Relaxed structures: Ni7AuIn4

Hydrostatic pressure was applied to Ni7AuIn4. The atoms and the lattice relaxed at each pressure.

Ni7AuIn4 (P-6m2), at 4 GPa, relaxed in PBEsol (Quantum ESPRESSO):
{"group": "P-6m2", "cell": {"a": 4.292, "c": 10.426}, "sites": [["Au", "1e", "2/3", "1/3", 0], ["In", "1c", "1/3", "2/3", 0], ["In", "1d", "1/3", "2/3", 0.5], ["In", "2i", "2/3", "1/3", 0.2614], ["Ni", "1f", "2/3", "1/3", 0.5], ["Ni", "2g", 0, 0, 0.1344], ["Ni", "2g", 0, 0, 0.3777], ["Ni", "2h", "1/3", "2/3", 0.2511]]}

Ni7AuIn4 (P-6m2), at 8 GPa, relaxed in PBEsol (Quantum ESPRESSO):
{"group": "P-6m2", "cell": {"a": 4.263, "c": 10.338}, "sites": [["Au", "1e", "2/3", "1/3", 0], ["In", "1c", "1/3", "2/3", 0], ["In", "1d", "1/3", "2/3", 0.5], ["In", "2i", "2/3", "1/3", 0.2614], ["Ni", "1f", "2/3", "1/3", 0.5], ["Ni", "2g", 0, 0, 0.134], ["Ni", "2g", 0, 0, 0.3776], ["Ni", "2h", "1/3", "2/3", 0.251]]}

Ni7AuIn4 (P-6m2), at 12 GPa, relaxed in PBEsol (Quantum ESPRESSO):
{"group": "P-6m2", "cell": {"a": 4.236, "c": 10.262}, "sites": [["Au", "1e", "2/3", "1/3", 0], ["In", "1c", "1/3", "2/3", 0], ["In", "1d", "1/3", "2/3", 0.5], ["In", "2i", "2/3", "1/3", 0.2614], ["Ni", "1f", "2/3", "1/3", 0.5], ["Ni", "2g", 0, 0, 0.1337], ["Ni", "2g", 0, 0, 0.3776], ["Ni", "2h", "1/3", "2/3", 0.2509]]}

Ni7AuIn4 (P-6m2), at 16 GPa, relaxed in PBEsol (Quantum ESPRESSO):
{"group": "P-6m2", "cell": {"a": 4.211, "c": 10.191}, "sites": [["Au", "1e", "2/3", "1/3", 0], ["In", "1c", "1/3", "2/3", 0], ["In", "1d", "1/3", "2/3", 0.5], ["In", "2i", "2/3", "1/3", 0.2614], ["Ni", "1f", "2/3", "1/3", 0.5], ["Ni", "2g", 0, 0, 0.1334], ["Ni", "2g", 0, 0, 0.3775], ["Ni", "2h", "1/3", "2/3", 0.2508]]}
